Relaxed structures: Te

In pure Te, every Te atom was replaced by S or Se. Each began in the structure of Te, and the atoms and the lattice relaxed within its symmetry.

Te (P3221), relaxed in LDA (CP2K):
{"group": "P3_221", "cell": {"a": 4.334, "c": 5.922}, "sites": [["Te", "3a", 0, 0.2881, "1/3"]]}

S (P3221), unstable to distortion according to a learned potential, relaxed in PBEsol (GPAW) (doubtful):
{"group": "P3_221", "cell": {"a": 4.356, "c": 4.406}, "sites": [["S", "3a", 0, 0.1949, "1/3"]]}
